Relaxed structures: ZrMnGaC

Superlattices of ZrMnGaC and ZrMnGeC were built with (0001) interfaces. Each has n planes of Ga and then n of Ge, and n was varied. Indices refer to the conventional cell of the ordered crystal (P-6m2). Each stands free: its atoms and lattice relaxed, so the two kinds of layer share one in-plane lattice. The two pure crystals are given unstrained, in the same structure.

Zr2Mn2GaGeC2 (P-6m2), 1 + 1 superlattice, spin-polarized, relaxed in r2SCAN (VASP) (doubtful):
{"group": "P-6m2", "cell": {"a": 3.265, "c": 12.631}, "sites": [["C", "2h", "1/3", "2/3", 0.2239], ["Ga", "1f", "2/3", "1/3", 0.5], ["Ge", "1a", 0, 0, 0], ["Mn", "2i", "2/3", "1/3", 0.1393], ["Zr", "2g", 0, 0, 0.319]]}

Zr2Mn2GaGeC2 (P3m1), 2 + 2 superlattice, spin-polarized, relaxed in r2SCAN (VASP) (doubtful):
{"group": "P3m1", "cell": {"a": 3.251, "c": 25.312}, "sites": [["C", "1b", "1/3", "2/3", 0.1119], ["C", "1b", "1/3", "2/3", 0.383], ["C", "1b", "1/3", "2/3", 0.6135], ["C", "1b", "1/3", "2/3", 0.8911], ["Ga", "1a", 0, 0, 0.4985], ["Ga", "1c", "2/3", "1/3", 0.7527], ["Ge", "1a", 0, 0, 0.0017], ["Ge", "1c", "2/3", "1/3", 0.2474], ["Mn", "1c", "2/3", "1/3", 0.0706], ["Mn", "1c", "2/3", "1/3", 0.4235], ["Mn", "1c", "2/3", "1/3", 0.5733], ["Mn", "1c", "2/3", "1/3", 0.9328], ["Zr", "1a", 0, 0, 0.1605], ["Zr", "1a", 0, 0, 0.334], ["Zr", "1a", 0, 0, 0.6625], ["Zr", "1a", 0, 0, 0.8431]]}

ZrMnGeC (P-6m2), spin-polarized, relaxed in r2SCAN (VASP) (doubtful):
{"group": "P-6m2", "cell": {"a": 3.286, "c": 12.24}, "sites": [["C", "2i", "2/3", "1/3", 0.2235], ["Ge", "1a", 0, 0, 0], ["Ge", "1d", "1/3", "2/3", 0.5], ["Mn", "2h", "1/3", "2/3", 0.1377], ["Zr", "2g", 0, 0, 0.3222]]}
